Computed properties of TaMoCoRh (Pmmm)

This crystal was modelled from WMoIrRh (Pmmm) by replacing W by Ta, then replacing Ir by Co.

The geometry is from r2SCAN (our DFT code, 500 eV cutoff) under symmetry constraints. Values from the hybrid HSE06 (our DFT code), PBEsol (our DFT code) and the machine-learned potential PET-OMat-S follow a separate relaxation.

Computing times, on virtual CPUs of a shared AMD EPYC server
Method | k-points | One run
r2SCAN (our DFT code) | 9×9×9 | 31 s on 1 CPU
r2SCAN (VASP) | 9×9×9 | not given
PBEsol (our DFT code) | 9×9×9 | 25 s on 1 CPU
v2-sregTM (VASP) | 9×9×9 | not given
r2SCAN+rVV10 (our DFT code) | 9×9×9 | 21 s on 1 CPU
HSE06 (our DFT code) | 9×9×9 | 37 s on 4 CPUs
HSE12 (our DFT code) | 9×9×9 | 42 s on 4 CPUs
PET-OMat-S | n/a | under 1 s on 1 CPU
One run is the wall time to compute the 4-atom cell from scratch, at fixed geometry with those k-points, plus any analysis of its bands, orbitals and charges, which differs between methods.

The properties listed below are for a state with no moment on Co. HSE06 tends to make a metal's bands too wide and its moments too large, so a GGA is often nearer to measurement. The density of states is a broadened average over interpolated bands, and can be 20% or more from the value at the Fermi level itself.

The crystal is orthorhombic (Pmmm). Its primitive cell in extended XYZ format, in Å:
4
Lattice="3.9076 0 0 0 3.8083 0 0 0 3.8116" pbc="T T T"
Mo 1.954 0 1.906
Rh 0 1.904 1.906
Ta 0 0 0
Co 1.954 1.904 0

Formation energy (eV/atom): r2SCAN gives −0.124, HSE06 gives −0.048, PBEsol gives −0.199, PET-OMat-S gives −0.178
Volume per atom (Å³): r2SCAN gives 14.18, HSE06 gives 14.04, PBEsol gives 13.97, PET-OMat-S gives 14.46
Bulk modulus (GPa): HSE06 gives 268, PBEsol gives 268, PET-OMat-S gives 232
Density of states within 0.4 eV of E_F (states/eV per atom): r2SCAN gives 0.83, HSE06 gives 0.60, PBEsol gives 0.90
Shear modulus (GPa): HSE06 gives 107, PBEsol gives 102, PET-OMat-S gives 83
Debye temperature from elasticity (K): HSE06 gives 398, PBEsol gives 388, PET-OMat-S gives 353

It has no band gap in r2SCAN, and the states at the Fermi level are mainly Mo d and Co d. It has none in HSE06 or HSE12 either.

At 0 K, PBEsol finds no imaginary vibration at the zone centre.